Relaxed structures: Mg5ZnO6

In Mg5ZnO6, a fraction x of the Mg atoms was replaced by Cd. Every composition used one cell of 12 atoms with 5 of these sites, and the atoms and the lattice relaxed.

Cd5ZnO6 (C2/m), relaxed in PBE (GPAW):
{"group": "C2/m", "cell": {"a": 14.469, "b": 3.315, "c": 6.66, "beta": 103.32}, "sites": [["Cd", "2d", 0, 0.5, 0.5], ["Cd", "4i", 0.1649, 0, 0.3291], ["Cd", "4i", 0.1651, 0, 0.836], ["O", "4i", 0.0005, 0, 0.2307], ["O", "4i", 0.158, 0.5, 0.0773], ["O", "4i", 0.1659, 0.5, 0.585], ["Zn", "2b", 0, 0.5, 0]]}
